Relaxed structures: Y2GaSi2

One point defect at a time was put into Y2GaSi2: Ga vacancy; Si-on-Ga antisite; H interstitial. The perfect cell has 30 atoms. Its lattice was held, and the atoms relaxed.

A neutral Ga vacancy in Y2GaSi2 (P4/mbm), 30-atom cell, relaxed in r2SCAN:
{"group": "P4/m", "cell": {"a": 6.963, "c": 12.718}, "sites": [["Ga", "1c", 0.5, 0.5, 0], ["Ga", "2g", 0, 0, 0.3216], ["Ga", "2h", 0.5, 0.5, 0.332], ["Si", "4j", 0.1195, 0.381, 0], ["Si", "8l", 0.12, 0.3809, 0.3333], ["Y", "4k", 0.179, 0.6807, 0.5], ["Y", "8l", 0.1813, 0.6771, 0.166]]}

A neutral Ga vacancy in Y2GaSi2 (P4/mbm), 30-atom cell, relaxed in PBEsol:
{"group": "P4/m", "cell": {"a": 6.862, "c": 12.638}, "sites": [["Ga", "1c", 0.5, 0.5, 0], ["Ga", "2g", 0, 0, 0.3231], ["Ga", "2h", 0.5, 0.5, 0.3326], ["Si", "4j", 0.1198, 0.3768, 0], ["Si", "8l", 0.1219, 0.3789, 0.3335], ["Y", "4k", 0.1782, 0.6797, 0.5], ["Y", "8l", 0.18, 0.676, 0.1664]]}

A neutral Si-on-Ga antisite in Y2GaSi2 (P4/mbm), 30-atom cell, relaxed in r2SCAN:
{"group": "P4/m", "cell": {"a": 6.963, "c": 12.718}, "sites": [["Ga", "1c", 0.5, 0.5, 0], ["Ga", "2g", 0, 0, 0.3332], ["Ga", "2h", 0.5, 0.5, 0.3336], ["Si", "1a", 0, 0, 0], ["Si", "4j", 0.1181, 0.3781, 0], ["Si", "8l", 0.1195, 0.3808, 0.333], ["Y", "4k", 0.18, 0.6803, 0.5], ["Y", "8l", 0.1792, 0.6808, 0.1658]]}

A neutral Si-on-Ga antisite in Y2GaSi2 (P4/mbm), 30-atom cell, relaxed in PBEsol:
{"group": "P4/m", "cell": {"a": 6.862, "c": 12.638}, "sites": [["Ga", "1c", 0.5, 0.5, 0], ["Ga", "2g", 0, 0, 0.3333], ["Ga", "2h", 0.5, 0.5, 0.3334], ["Si", "1a", 0, 0, 0], ["Si", "4j", 0.1197, 0.3761, 0], ["Si", "8l", 0.1213, 0.3789, 0.333], ["Y", "4k", 0.1792, 0.6794, 0.5], ["Y", "8l", 0.1785, 0.6801, 0.1659]]}

A neutral H interstitial in Y2GaSi2 (P4/mbm), 30-atom cell, relaxed in r2SCAN:
{"group": "P4/m", "cell": {"a": 6.963, "c": 12.718}, "sites": [["Ga", "1b", 0, 0, 0.5], ["Ga", "1d", 0.5, 0.5, 0.5], ["Ga", "2g", 0, 0, 0.1811], ["Ga", "2h", 0.5, 0.5, 0.1661], ["H", "1a", 0, 0, 0], ["Si", "4k", 0.1188, 0.6198, 0.5], ["Si", "8l", 0.1201, 0.6189, 0.1665], ["Y", "4j", 0.1787, 0.318, 0], ["Y", "8l", 0.1811, 0.3214, 0.3332]]}

A neutral H interstitial in Y2GaSi2 (P4/mbm), 30-atom cell, relaxed in PBEsol:
{"group": "P4/m", "cell": {"a": 6.862, "c": 12.638}, "sites": [["Ga", "1b", 0, 0, 0.5], ["Ga", "1d", 0.5, 0.5, 0.5], ["Ga", "2g", 0, 0, 0.1804], ["Ga", "2h", 0.5, 0.5, 0.1661], ["H", "1a", 0, 0, 0], ["Si", "4k", 0.1207, 0.6216, 0.5], ["Si", "8l", 0.1221, 0.6204, 0.1665], ["Y", "4j", 0.1777, 0.3183, 0], ["Y", "8l", 0.1802, 0.3219, 0.3333]]}
